Relaxed structures from a DFT study of Pb on Ga's site in GaAs (F-43m)

They can include metastable forms and reference structures, such as a clean host or a free molecule. Learned potentials proposed many of the starting structures, and made any amorphous part.

A periodic cell (As27Ga26Pb, charge +1), relaxed in r2SCAN:
54
Lattice="-8.502 0 8.502 0 8.502 8.502 -8.502 8.502 0" pbc="T T T"
Ga -2.879 2.887 0.018
Ga -5.645 5.652 0.043
Ga -5.653 2.824 2.846
Ga -2.823 5.641 2.844
Ga -2.845 0.025 2.866
Ga -8.456 5.652 2.86
Ga -5.614 8.441 2.891
Ga -8.514 11.383 2.894
As -4.238 4.236 4.264
As -7.071 7.075 4.287
As -9.902 9.916 4.271
Ga -8.479 2.885 5.621
Ga -2.877 8.453 5.622
Ga -5.639 0.025 5.653
Ga -5.655 5.641 5.683
Ga -11.33 5.693 5.675
Ga -0.025 5.655 5.658
Ga -8.489 8.504 5.688
Ga -11.326 11.327 5.681
Ga -5.674 11.342 5.681
As -7.087 4.249 7.103
As -9.911 7.093 7.096
As -4.258 7.082 7.093
As -12.74 9.917 7.103
As -7.077 9.927 7.096
As -9.91 12.746 7.094
Pb -8.502 0.116 8.504
Ga -8.496 5.68 8.509
Ga -2.839 5.656 8.48
Ga -11.321 8.505 8.514
Ga -5.666 8.509 8.506
Ga -8.492 11.338 8.511
Ga -14.113 11.384 8.496
As -9.901 4.249 9.917
As -12.722 7.076 9.932
As -7.081 7.098 9.921
As -9.91 9.927 9.924
As -4.242 9.918 9.92
As -7.07 12.741 9.934
As -12.732 12.785 9.938
As -9.982 15.506 10.011
As -15.42 10.049 10.092
Ga -5.665 5.695 11.338
Ga -8.498 8.508 11.332
Ga -11.323 11.342 11.329
As -9.912 7.082 12.74
As -9.928 12.783 12.742
As -12.751 9.949 12.755
As -7.084 9.919 12.755
As -15.567 12.783 12.772
As -12.746 15.603 12.759
As -10.078 10.062 15.424
As -15.498 15.505 15.518
As -12.764 12.784 15.577

A periodic cell (As27Ga26Pb, charge -1), relaxed in r2SCAN:
54
Lattice="-8.502 0 8.502 0 8.502 8.502 -8.502 8.502 0" pbc="T T T"
Ga -0.078 2.87 2.888
As -4.282 4.261 4.219
As -7.116 7.092 4.213
As -9.99 9.889 4.229
Ga -2.866 2.841 5.634
Ga -5.682 5.698 5.637
Ga -8.534 8.501 5.644
Ga -2.762 8.495 5.739
Ga -5.663 11.312 5.654
Ga -8.511 14.172 5.686
As -12.771 9.889 7.015
As -7.085 4.264 7.053
As -9.937 7.065 7.067
As -4.249 7.078 7.081
As -7.107 9.903 7.069
As -9.944 12.755 7.064
Ga -5.607 2.873 8.422
Ga -8.514 5.655 8.491
Ga -11.357 8.501 8.472
Ga -5.686 8.482 8.487
Ga -8.528 11.331 8.476
Ga -2.837 11.319 8.484
Ga -11.321 14.174 8.497
Pb -16.574 8.751 8.93
As -9.952 4.262 9.916
As -12.788 7.089 9.887
As -7.09 7.056 9.916
As -9.934 9.904 9.901
As -4.279 9.911 9.906
As -12.696 12.768 9.887
As -7.119 12.771 9.884
As -10.005 15.553 9.959
As -14.91 10.684 10.59
Ga -11.365 5.696 11.321
Ga -2.907 8.444 11.327
Ga -8.517 8.482 11.321
Ga -11.348 11.314 11.345
Ga -5.706 11.345 11.298
Ga -14.196 14.084 11.315
Ga -8.565 14.158 11.327
Ga -14.136 8.515 11.367
As -7.097 9.91 12.728
As -12.785 15.524 12.721
As -9.923 7.076 12.757
As -12.666 9.87 12.84
As -9.921 12.724 12.755
As -15.626 12.765 12.811
Ga -5.675 8.444 14.099
Ga -8.518 11.322 14.168
Ga -11.351 14.14 14.154
As -15.543 15.548 15.501
As -9.882 9.934 15.623
As -12.75 12.721 15.582
Ga -14.175 14.154 16.941

A periodic cell (As27Ga26Pb, atomic moments summing to 0.6 μB), relaxed in r2SCAN:
54
Lattice="-8.502 0 8.502 0 8.502 8.502 -8.502 8.502 0" pbc="T T T"
Ga -2.861 2.871 0.034
Ga -5.657 2.837 2.839
Ga -8.487 5.658 2.853
Ga -11.357 8.497 2.88
Ga -5.637 8.483 2.859
Ga -8.509 11.371 2.88
As -4.238 4.253 4.26
As -7.078 7.087 4.26
As -9.912 9.917 4.264
Ga -8.463 2.877 5.631
Ga -14.107 8.499 5.626
Ga -2.85 8.475 5.646
Ga -11.32 5.657 5.678
Ga -5.654 5.673 5.674
Ga -8.491 8.505 5.679
Ga -11.322 11.34 5.679
Ga -5.656 11.331 5.675
Ga -8.494 14.145 5.651
As -7.069 4.265 7.093
As -9.909 7.086 7.089
As -4.241 7.084 7.102
As -12.737 9.918 7.087
As -7.074 9.924 7.096
As -9.906 12.762 7.096
Pb -8.489 0.063 8.468
Ga -14.138 5.648 8.511
Ga -8.492 5.676 8.509
Ga -11.321 8.504 8.507
Ga -5.658 8.507 8.512
Ga -8.49 11.343 8.51
Ga -14.115 11.379 8.493
Ga -11.342 14.153 8.512
As -9.907 4.263 9.93
As -12.739 7.085 9.919
As -7.073 7.089 9.926
As -9.906 9.924 9.925
As -4.241 9.915 9.937
As -12.734 12.76 9.932
As -7.072 12.763 9.926
As -10.027 15.501 10.041
As -15.425 10.094 10.073
Ga -11.327 5.671 11.345
Ga -8.49 8.506 11.339
Ga -11.325 11.333 11.344
Ga -14.167 14.165 11.338
As -9.904 12.759 12.748
As -9.899 7.082 12.756
As -12.743 9.914 12.757
As -7.063 9.915 12.756
As -15.572 12.751 12.764
As -12.735 15.563 12.753
As -10.089 10.119 15.409
As -15.435 15.478 15.447
As -12.746 12.752 15.594

A periodic cell (As27Ga26Pb, atomic moments summing to 0.6 μB), relaxed in r2SCAN:
54
Lattice="-8.502 0 8.502 0 8.502 8.502 -8.502 8.502 0" pbc="T T T"
Ga -5.649 5.642 0.041
Ga -2.889 2.883 0.071
Ga -5.642 2.808 2.867
Ga -8.471 5.643 2.865
Ga -2.814 5.643 2.869
Ga -11.34 8.462 2.908
Ga -5.659 8.459 2.856
Ga -8.483 11.328 2.896
As -4.224 4.223 4.288
As -7.066 7.057 4.287
As -9.899 9.889 4.29
Ga -8.436 2.879 5.625
Ga -2.876 8.437 5.637
Ga -11.307 5.628 5.706
Ga -5.642 5.644 5.7
Ga -14.105 8.46 5.675
Ga -8.481 8.473 5.704
Ga -11.309 11.31 5.709
Ga -5.649 11.3 5.703
Ga -8.473 14.115 5.685
As -7.052 4.23 7.123
As -9.894 7.052 7.12
As -4.228 7.051 7.128
As -12.725 9.888 7.12
As -7.062 9.886 7.125
As -9.893 12.728 7.128
Ga -8.478 5.643 8.537
Ga -11.308 8.473 8.535
Ga -5.645 8.475 8.542
Ga -14.117 11.331 8.537
Ga -8.476 11.309 8.54
Ga -11.332 14.118 8.549
As -12.73 7.057 9.948
As -9.894 4.229 9.96
As -7.057 7.051 9.96
As -9.892 9.888 9.958
As -4.226 9.884 9.968
As -15.479 10.003 10.038
As -12.726 12.72 9.96
As -7.061 12.73 9.954
As -10.007 15.475 10.058
Ga -8.475 8.474 11.371
Ga -11.313 11.299 11.373
Ga -14.149 14.131 11.374
As -12.771 9.881 12.749
As -9.889 7.049 12.788
As -7.043 9.883 12.786
As -15.564 12.717 12.791
As -9.894 12.752 12.751
As -12.725 15.538 12.79
As -10.237 10.248 15.279
As -15.46 15.474 15.507
As -12.768 12.754 15.618
Pb -8.64 8.613 16.876

A periodic cell (As64Ga63Pb, charge -1), relaxed in r2SCAN:
128
Lattice="-11.336 0 11.336 0 11.336 11.336 -11.336 11.336 0" pbc="T T T"
Ga -5.657 5.665 0.009
Ga -2.836 5.677 2.842
Ga -0.05 2.885 2.897
Ga -8.444 11.328 2.891
As -7.091 7.093 4.245
As -9.939 9.917 4.237
As -12.789 12.733 4.244
As -4.261 4.255 4.25
Ga -2.841 2.833 5.663
Ga -11.327 5.665 5.679
Ga -5.671 5.681 5.665
Ga -8.507 8.519 5.656
Ga -17.001 11.33 5.672
Ga -11.344 11.34 5.66
Ga -11.324 17.032 5.72
As -7.086 4.255 7.075
As -9.906 7.095 7.084
As -4.249 7.093 7.089
As -12.754 9.919 7.085
As -7.08 9.922 7.089
As -9.919 12.749 7.079
As -15.588 12.76 7.084
As -12.757 15.588 7.087
Ga -5.672 2.834 8.496
Ga -14.165 5.659 8.508
Ga -8.494 5.677 8.5
Ga -11.339 8.496 8.5
Ga -5.673 8.506 8.508
Ga -14.174 11.335 8.498
Ga -8.506 11.333 8.502
Ga -11.34 14.162 8.497
Ga -5.658 14.166 8.515
Ga -14.174 16.992 8.499
Ga -8.498 16.997 8.505
Ga -11.327 19.826 8.497
As -9.918 4.258 9.901
As -12.748 7.078 9.924
As -7.07 7.084 9.928
As -15.587 9.919 9.918
As -9.919 9.909 9.92
As -4.244 9.914 9.924
As -18.426 12.733 9.884
As -12.753 12.745 9.92
As -7.084 12.745 9.924
As -15.586 15.588 9.916
As -9.926 15.582 9.92
As -12.761 18.419 9.913
Ga -8.436 2.886 11.287
Ga -11.329 5.659 11.344
Ga -14.172 8.497 11.333
Ga -8.502 8.489 11.34
Ga -17.012 11.34 11.329
Ga -11.337 11.326 11.337
Ga -5.663 11.328 11.341
Ga -14.175 14.162 11.333
Ga -8.503 14.167 11.333
Ga -16.953 17.032 11.349
Ga -11.339 17.009 11.333
Ga -14.177 19.826 11.346
Pb -22.314 11.574 11.696
As -18.433 9.916 12.733
As -18.35 15.631 12.724
As -12.753 15.582 12.747
As -9.928 18.435 12.745
As -12.772 4.258 12.753
As -15.587 7.095 12.765
As -9.909 7.067 12.764
As -12.752 9.909 12.755
As -7.085 9.911 12.755
As -15.593 12.75 12.755
As -9.921 12.749 12.752
As -4.252 12.75 12.755
As -7.089 15.59 12.753
As -15.569 18.428 12.76
As -12.842 21.186 12.817
As -20.609 13.435 13.397
Ga -17.016 8.518 14.165
Ga -11.332 8.488 14.172
Ga -14.17 11.333 14.168
Ga -8.503 11.328 14.17
Ga -17.015 14.163 14.184
Ga -11.34 14.168 14.17
Ga -5.673 14.167 14.166
Ga -19.838 16.947 14.173
Ga -14.167 16.997 14.175
Ga -8.514 17.016 14.158
Ga -17.009 19.821 14.175
Ga -11.378 19.818 14.183
Ga -14.216 22.628 14.185
As -12.745 7.083 15.603
As -15.583 9.921 15.593
As -9.917 9.911 15.588
As -12.749 12.746 15.59
As -7.084 12.748 15.588
As -15.576 15.576 15.591
As -9.919 15.59 15.583
As -18.427 18.398 15.581
As -12.75 18.395 15.611
As -15.61 21.238 15.61
As -18.342 12.714 15.667
As -21.289 15.63 15.658
Ga -14.165 8.505 17.001
Ga -11.331 11.329 17.01
Ga -19.826 14.162 16.993
Ga -14.158 14.168 17.016
Ga -8.506 14.167 16.999
Ga -17.004 16.989 17.005
Ga -19.833 19.821 17
Ga -14.17 19.826 17.011
Ga -16.944 11.339 17.063
As -12.748 9.913 18.429
As -9.917 12.75 18.421
As -18.418 15.575 18.432
As -12.739 15.592 18.422
As -21.247 18.429 18.44
As -15.583 18.407 18.424
As -18.399 21.238 18.399
As -15.546 12.758 18.462
Ga -11.35 14.167 19.838
Ga -16.997 19.826 19.838
Ga -19.824 22.628 19.793
Ga -14.139 11.34 19.87
As -12.762 12.781 21.246
As -21.192 21.185 21.168
As -15.586 15.591 21.269
As -18.397 18.395 21.257
Ga -19.824 19.816 22.63
Ga -14.171 14.166 22.657

A periodic cell (As64Ga63Pb, charge +1), relaxed in r2SCAN:
128
Lattice="-11.336 0 11.336 0 11.336 11.336 -11.336 11.336 0" pbc="T T T"
Ga -2.885 2.886 0.022
Ga -5.674 5.674 0.007
Ga -8.46 8.462 0.026
Ga -5.673 2.839 2.84
Ga -8.495 5.66 2.84
Ga -2.839 5.672 2.84
Ga -5.66 8.494 2.84
Ga -2.88 0.03 2.881
Ga -0.022 2.885 2.885
Ga -11.311 8.464 2.875
Ga -8.457 11.316 2.88
As -4.25 4.25 4.252
As -7.083 7.083 4.252
As -9.913 9.917 4.261
As -12.751 12.756 4.264
Ga -5.667 0.01 5.668
Ga -8.496 2.839 5.661
Ga -2.839 2.839 5.676
Ga -11.328 5.674 5.661
Ga -5.667 5.666 5.669
Ga -0.008 5.673 5.673
Ga -14.168 8.508 5.677
Ga -8.495 8.493 5.677
Ga -2.84 8.494 5.66
Ga -11.331 11.337 5.677
Ga -5.669 11.328 5.667
Ga -8.504 14.171 5.678
As -7.084 4.25 7.085
As -9.92 7.085 7.088
As -4.251 7.084 7.084
As -12.749 9.923 7.088
As -7.085 9.918 7.087
As -15.584 12.752 7.088
As -9.918 12.753 7.09
As -12.752 15.585 7.087
Ga -8.456 0.029 8.455
Ga -5.661 2.839 8.497
Ga -11.315 2.885 8.451
Ga -14.17 5.682 8.502
Ga -8.496 5.672 8.497
Ga -2.84 5.661 8.497
Ga -16.994 8.509 8.503
Ga -11.334 8.505 8.504
Ga -5.674 8.494 8.497
Ga -0.025 8.462 8.459
Ga -14.167 11.338 8.505
Ga -8.503 11.333 8.504
Ga -2.881 11.317 8.454
Ga -11.337 14.169 8.505
Ga -5.678 14.172 8.503
Ga -8.504 16.997 8.504
As -9.919 4.26 9.918
As -12.751 7.089 9.92
As -7.087 7.085 9.921
As -15.584 9.923 9.922
As -9.92 9.92 9.92
As -4.259 9.919 9.913
As -18.409 12.756 9.921
As -12.752 12.752 9.92
As -7.089 12.754 9.918
As -15.585 15.585 9.92
As -9.92 15.585 9.92
As -12.754 18.411 9.916
Pb -11.335 0.006 11.334
Ga -8.453 2.885 11.314
Ga -11.336 5.677 11.336
Ga -5.662 5.673 11.329
Ga -14.168 8.505 11.338
Ga -8.504 8.505 11.334
Ga -2.876 8.462 11.311
Ga -16.995 11.337 11.34
Ga -11.336 11.337 11.336
Ga -5.676 11.338 11.332
Ga -14.167 14.169 11.335
Ga -8.504 14.169 11.338
Ga -11.335 16.997 11.336
As -7.087 9.923 12.749
As -12.753 4.26 12.754
As -15.584 7.085 12.751
As -9.921 7.089 12.751
As -18.411 9.918 12.759
As -12.752 9.92 12.751
As -15.583 12.753 12.753
As -9.92 12.753 12.752
As -4.262 12.756 12.751
As -18.4 15.61 12.762
As -12.751 15.586 12.751
As -7.086 15.585 12.752
As -15.599 18.412 12.763
As -9.916 18.411 12.756
As -21.135 12.881 12.874
As -12.877 21.142 12.875
Ga -8.503 5.682 14.169
Ga -11.338 8.505 14.168
Ga -5.677 8.508 14.168
Ga -14.168 11.333 14.168
Ga -8.504 11.339 14.167
Ga -16.994 14.171 14.168
Ga -11.334 14.169 14.167
Ga -14.167 16.998 14.168
As -12.751 7.086 15.584
As -15.585 9.919 15.585
As -9.922 9.923 15.583
As -18.404 12.765 15.604
As -12.754 12.754 15.582
As -7.086 12.752 15.585
As -21.245 15.61 15.607
As -15.588 15.591 15.587
As -9.919 15.585 15.585
As -18.42 18.424 15.587
As -12.763 18.413 15.598
As -15.602 21.248 15.602
Ga -8.504 8.508 16.994
Ga -11.34 11.338 16.994
Ga -14.169 14.172 16.993
Ga -17.004 17.008 17.003
As -12.758 9.919 18.41
As -15.606 12.766 18.401
As -9.921 12.757 18.409
As -18.42 15.591 18.419
As -12.762 15.611 18.399
As -21.244 18.411 18.407
As -15.588 18.424 18.419
As -18.405 21.248 18.404
As -12.875 12.881 21.134
As -21.13 21.138 21.129
As -15.608 15.611 21.244
As -18.408 18.412 21.243

A periodic cell (As64Ga63Pb, charge -1), relaxed in r2SCAN:
128
Lattice="-11.336 0 11.336 0 11.336 11.336 -11.336 11.336 0" pbc="T T T"
Ga -5.658 5.667 0.008
Ga -2.829 5.668 2.838
Ga -0.034 2.889 2.899
Ga -8.434 11.309 2.902
As -7.087 7.086 4.249
As -9.933 9.903 4.243
As -12.774 12.734 4.246
As -4.252 4.25 4.251
Ga -11.329 5.667 5.679
Ga -5.667 5.671 5.669
Ga -14.169 8.494 5.675
Ga -8.504 8.508 5.666
Ga -17 11.335 5.672
Ga -11.334 11.337 5.662
Ga -14.169 14.166 5.666
Ga -11.328 17.04 5.712
As -7.086 4.25 7.084
As -9.909 7.088 7.09
As -4.249 7.086 7.087
As -12.75 9.918 7.085
As -7.078 9.918 7.085
As -15.586 12.756 7.087
As -9.914 12.752 7.079
As -12.754 15.586 7.086
Ga -14.166 5.663 8.507
Ga -8.499 5.668 8.508
Ga -16.998 8.494 8.504
Ga -11.335 8.499 8.505
Ga -5.673 8.504 8.503
Ga -14.17 11.335 8.502
Ga -8.5 11.333 8.499
Ga -2.823 11.334 8.514
Ga -17.007 14.167 8.504
Ga -11.336 14.166 8.497
Ga -14.171 16.994 8.502
Ga -8.493 16.997 8.504
Ga -11.332 19.827 8.498
As -9.927 4.243 9.903
As -12.747 7.078 9.925
As -7.073 7.084 9.92
As -15.587 9.918 9.921
As -9.915 9.915 9.922
As -4.248 9.912 9.92
As -18.427 12.734 9.899
As -7.082 12.749 9.921
As -12.751 12.751 9.921
As -15.587 15.586 9.919
As -9.92 15.584 9.919
As -12.758 18.418 9.915
Ga -8.437 2.89 11.303
Ga -11.328 5.656 11.344
Ga -14.168 8.5 11.337
Ga -8.499 8.491 11.339
Ga -17.01 11.337 11.338
Ga -11.334 11.332 11.339
Ga -5.664 11.33 11.339
Ga -14.176 14.166 11.337
Ga -8.5 14.169 11.335
Ga -16.961 17.041 11.345
Ga -11.338 17.006 11.335
Ga -14.175 19.828 11.342
Pb -22.355 11.621 11.654
As -12.769 4.243 12.746
As -18.428 9.903 12.74
As -18.356 15.643 12.727
As -9.923 18.425 12.75
As -15.582 7.088 12.762
As -9.911 7.072 12.761
As -12.751 9.915 12.758
As -7.082 9.909 12.757
As -4.244 12.745 12.753
As -15.593 12.752 12.759
As -9.916 12.75 12.756
As -12.754 15.584 12.752
As -7.083 15.585 12.756
As -15.567 18.428 12.764
As -12.823 21.177 12.806
As -20.615 13.389 13.393
Ga -17.006 8.507 14.169
Ga -11.334 8.491 14.174
Ga -14.173 11.333 14.173
Ga -8.499 11.329 14.174
Ga -17.023 14.17 14.176
Ga -11.337 14.169 14.173
Ga -5.664 14.162 14.167
Ga -19.832 16.973 14.178
Ga -14.169 16.996 14.18
Ga -8.507 17.007 14.165
Ga -17.004 19.825 14.179
Ga -11.374 19.811 14.181
Ga -14.195 22.628 14.18
As -12.752 7.084 15.599
As -15.587 9.918 15.594
As -9.916 9.91 15.591
As -12.751 12.749 15.59
As -7.083 12.75 15.589
As -15.587 15.577 15.589
As -9.917 15.586 15.59
As -18.42 18.407 15.589
As -12.753 18.397 15.609
As -15.604 21.242 15.609
As -18.351 12.726 15.658
As -21.282 15.642 15.653
Ga -14.17 8.504 17.001
Ga -11.334 11.33 17.009
Ga -19.833 14.17 16.986
Ga -14.168 14.17 17.01
Ga -8.506 14.163 17.008
Ga -17.001 16.996 17.008
Ga -19.83 19.826 17.005
Ga -16.952 11.343 17.057
As -12.752 9.913 18.425
As -9.919 12.745 18.428
As -18.419 15.577 18.422
As -12.751 15.597 18.411
As -21.245 18.429 18.441
As -15.582 18.413 18.426
As -18.399 21.242 18.404
As -15.557 12.753 18.451
Ga -16.998 14.17 19.841
Ga -11.365 14.171 19.823
Ga -19.827 22.628 19.813
As -12.802 12.793 21.205
As -21.201 21.178 21.184
As -15.597 15.597 21.258
As -18.399 18.398 21.256
Ga -14.184 14.171 22.643
Ga -19.827 19.811 22.635

A periodic cell (As64Ga63Pb, atomic moments summing to 0.6 μB), relaxed in r2SCAN:
128
Lattice="-11.336 0 11.336 0 11.336 11.336 -11.336 11.336 0" pbc="T T T"
Ga -2.877 2.88 0.003
Ga -5.67 5.671 0.007
Ga -8.454 8.458 0.002
Ga -5.67 2.835 2.835
Ga -8.501 5.671 2.833
Ga -2.872 0.005 2.873
Ga -0.002 2.877 2.875
Ga -11.332 8.462 2.877
Ga -8.457 11.336 2.878
As -9.918 9.923 4.25
As -4.248 4.251 4.25
As -7.083 7.086 4.252
As -12.751 12.755 4.253
Ga -5.664 0.003 5.666
Ga -8.499 2.836 5.664
Ga -11.327 5.673 5.662
Ga -5.666 5.668 5.669
Ga -0.005 5.669 5.671
Ga -14.169 8.501 5.673
Ga -8.501 8.504 5.668
Ga -11.334 11.338 5.67
Ga -5.668 11.328 5.666
Ga -14.169 14.171 5.672
Ga -8.5 14.169 5.671
As -7.084 4.251 7.086
As -9.915 7.088 7.085
As -4.249 7.087 7.085
As -12.749 9.919 7.085
As -7.085 9.916 7.086
As -15.583 12.752 7.088
As -9.917 12.752 7.087
As -12.753 15.586 7.09
Ga -8.458 0.004 8.459
Ga -11.331 2.88 8.457
Ga -14.165 5.666 8.503
Ga -8.499 5.673 8.502
Ga -2.832 5.67 8.503
Ga -16.996 8.501 8.5
Ga -11.334 8.501 8.503
Ga -5.667 8.503 8.503
Ga -14.167 11.334 8.503
Ga -8.5 11.334 8.503
Ga -2.879 11.336 8.456
Ga -16.999 14.172 8.501
Ga -11.335 14.168 8.504
Ga -5.667 14.168 8.503
Ga -8.498 16.996 8.5
As -9.916 4.253 9.917
As -12.75 7.084 9.92
As -7.084 7.088 9.918
As -15.585 9.919 9.92
As -9.917 9.918 9.919
As -4.249 9.922 9.918
As -18.418 12.755 9.918
As -12.751 12.751 9.919
As -7.085 12.752 9.919
As -15.581 15.586 9.918
As -9.917 15.586 9.919
As -12.749 18.423 9.92
Pb -11.335 0.012 11.325
Ga -8.459 2.878 11.333
Ga -11.334 5.668 11.336
Ga -5.662 5.671 11.33
Ga -14.168 8.502 11.337
Ga -8.501 8.502 11.336
Ga -2.875 8.463 11.334
Ga -17 11.338 11.335
Ga -11.334 11.334 11.336
Ga -5.668 11.337 11.335
Ga -14.167 14.168 11.336
Ga -8.502 14.168 11.337
Ga -11.335 17.001 11.335
As -12.753 4.253 12.754
As -15.585 7.088 12.755
As -9.918 7.084 12.752
As -18.419 9.922 12.752
As -12.751 9.918 12.753
As -7.082 9.92 12.752
As -15.584 12.752 12.753
As -9.917 12.751 12.753
As -4.251 12.756 12.752
As -18.393 15.61 12.752
As -12.751 15.585 12.753
As -7.087 15.586 12.755
As -15.604 18.4 12.759
As -9.92 18.423 12.75
As -21.097 12.908 12.909
As -12.902 21.102 12.905
Ga -14.169 5.672 14.171
Ga -8.501 5.667 14.168
Ga -17.003 8.503 14.169
Ga -11.334 8.502 14.17
Ga -5.67 8.501 14.171
Ga -14.168 11.334 14.17
Ga -8.501 11.334 14.17
Ga -16.999 14.17 14.169
Ga -11.333 14.168 14.169
Ga -14.169 16.997 14.172
As -12.753 7.087 15.586
As -15.584 9.916 15.584
As -9.918 9.919 15.588
As -18.395 12.758 15.61
As -12.751 12.752 15.586
As -7.085 12.753 15.585
As -21.252 15.609 15.611
As -15.584 15.582 15.589
As -9.915 15.586 15.583
As -18.42 18.417 15.585
As -12.758 18.4 15.606
As -15.602 21.252 15.605
Ga -14.168 8.503 17.003
Ga -8.498 8.501 17
Ga -11.335 11.337 17.003
Ga -14.166 14.168 17.003
Ga -17.001 17.001 17.004
As -12.752 9.922 18.421
As -15.612 12.756 18.393
As -9.917 12.756 18.419
As -18.415 15.583 18.42
As -12.75 15.613 18.392
As -21.246 18.398 18.399
As -15.582 18.415 18.423
As -18.397 21.253 18.4
Ga -11.337 8.459 19.792
As -12.914 12.916 21.091
As -21.093 21.093 21.096
As -18.397 18.398 21.246
As -15.611 15.612 21.254

A periodic cell (As27Ga26Pb, charge +1), relaxed in HSE06:
54
Lattice="-8.502 0 8.502 0 8.502 8.502 -8.502 8.502 0" pbc="T T T"
Ga -2.876 2.884 0.021
Ga -5.645 5.655 0.038
Ga -5.655 2.829 2.845
Ga -2.826 5.649 2.844
Ga -2.849 0.024 2.869
Ga -8.46 5.653 2.861
Ga -5.62 8.457 2.884
Ga -8.508 11.381 2.889
As -4.239 4.239 4.263
As -7.071 7.081 4.277
As -9.902 9.92 4.266
Ga -8.477 2.884 5.624
Ga -2.87 8.462 5.63
Ga -5.636 0.024 5.652
Ga -5.656 5.649 5.678
Ga -11.328 5.691 5.676
Ga -0.021 5.656 5.66
Ga -8.491 8.505 5.685
Ga -11.327 11.329 5.68
Ga -5.672 11.344 5.682
As -7.082 4.25 7.1
As -9.909 7.092 7.096
As -4.253 7.084 7.092
As -12.742 9.919 7.102
As -7.077 9.926 7.094
As -9.911 12.749 7.094
Pb -8.5 0.086 8.501
Ga -8.494 5.678 8.51
Ga -2.839 5.656 8.484
Ga -11.322 8.505 8.513
Ga -5.666 8.507 8.507
Ga -8.493 11.337 8.511
Ga -14.117 11.382 8.498
As -9.904 4.25 9.922
As -12.731 7.081 9.931
As -7.08 7.094 9.923
As -9.911 9.926 9.925
As -4.245 9.919 9.922
As -7.072 12.746 9.93
As -12.733 12.78 9.936
As -9.981 15.513 10.009
As -15.444 10.034 10.065
Ga -5.664 5.69 11.339
Ga -8.498 8.508 11.334
Ga -11.322 11.343 11.332
As -9.912 7.084 12.747
As -9.925 12.779 12.746
As -12.747 9.945 12.758
As -7.082 9.919 12.755
As -15.57 12.78 12.773
As -12.747 15.598 12.759
As -10.053 10.049 15.449
As -15.502 15.514 15.52
As -12.76 12.78 15.581

A periodic cell (As27Ga26Pb, net moment 1 μB), relaxed in HSE06:
54
Lattice="-8.502 0 8.502 0 8.502 8.502 -8.502 8.502 0" pbc="T T T"
Ga -2.86 2.872 0.025
Ga -5.659 2.84 2.837
Ga -8.491 5.659 2.852
Ga -11.358 8.497 2.878
Ga -5.641 8.492 2.854
Ga -8.502 11.369 2.875
As -4.239 4.254 4.259
As -7.077 7.089 4.254
As -9.912 9.92 4.259
Ga -8.47 2.875 5.634
Ga -14.112 8.498 5.63
Ga -2.846 8.487 5.65
Ga -11.319 5.66 5.677
Ga -5.655 5.676 5.673
Ga -8.492 8.505 5.675
Ga -11.32 11.342 5.679
Ga -5.655 11.33 5.675
As -7.068 4.26 7.091
As -9.908 7.086 7.09
As -4.236 7.085 7.097
As -12.74 9.92 7.086
As -7.074 9.919 7.094
As -9.904 12.765 7.096
Pb -8.497 0.048 8.483
Ga -14.14 5.652 8.505
Ga -8.49 5.674 8.508
Ga -11.324 8.505 8.506
Ga -5.655 8.505 8.511
Ga -8.49 11.342 8.509
Ga -14.119 11.375 8.498
Ga -11.341 14.155 8.515
As -9.908 4.259 9.93
As -12.744 7.087 9.92
As -7.071 7.086 9.928
As -9.905 9.92 9.924
As -4.239 9.919 9.935
As -12.732 12.757 9.928
As -7.074 12.766 9.922
As -15.437 10.082 10.06
As -10.036 15.493 10.051
Ga -11.327 5.675 11.343
Ga -8.488 8.505 11.342
Ga -11.323 11.332 11.344
Ga -14.162 14.164 11.34
As -9.902 12.76 12.748
As -9.902 7.084 12.761
As -12.744 9.912 12.755
As -7.063 9.918 12.758
As -15.574 12.752 12.765
As -12.736 15.57 12.757
Ga -16.989 14.15 14.155
As -10.068 10.104 15.429
As -15.433 15.48 15.447
As -12.748 12.756 15.594

A periodic cell (As27Ga26Pb, charge -1), relaxed in HSE06:
54
Lattice="-8.502 0 8.502 0 8.502 8.502 -8.502 8.502 0" pbc="T T T"
Ga -0.075 2.866 2.883
As -4.279 4.26 4.223
As -7.118 7.091 4.21
As -9.986 9.886 4.228
Ga -2.862 2.834 5.637
Ga -5.685 5.697 5.636
Ga -8.528 8.502 5.645
Ga -5.667 11.311 5.642
Ga -2.765 8.495 5.737
Ga -8.509 14.174 5.69
As -12.773 9.887 7.018
As -7.087 4.263 7.052
As -9.933 7.071 7.071
As -4.248 7.076 7.08
As -7.102 9.907 7.071
As -9.942 12.753 7.066
Ga -5.614 2.87 8.426
Ga -8.511 5.657 8.493
Ga -11.357 8.502 8.476
Ga -5.682 8.485 8.488
Ga -8.524 11.333 8.481
Ga -11.317 14.176 8.499
Pb -16.575 8.754 8.93
As -9.953 4.262 9.914
As -12.791 7.088 9.885
As -7.088 7.062 9.917
As -9.933 9.907 9.904
As -4.271 9.912 9.906
As -12.703 12.768 9.879
As -7.114 12.773 9.89
As -9.996 15.566 9.947
As -14.911 10.676 10.59
Ga -11.366 5.695 11.319
Ga -2.903 8.442 11.328
Ga -8.516 8.484 11.324
Ga -11.36 11.313 11.34
Ga -5.702 11.341 11.303
Ga -14.197 14.083 11.313
Ga -8.566 14.163 11.322
Ga -14.137 8.512 11.365
As -7.097 9.912 12.735
As -9.923 12.724 12.75
As -12.784 15.521 12.723
As -9.924 7.075 12.757
As -12.672 9.865 12.834
As -15.634 12.765 12.804
Ga -5.675 8.443 14.103
Ga -8.525 11.319 14.171
Ga -11.347 14.141 14.158
As -15.555 15.561 15.51
As -9.876 9.92 15.631
As -12.756 12.721 15.579
Ga -14.181 14.159 16.939
Ga -11.336 11.317 16.98
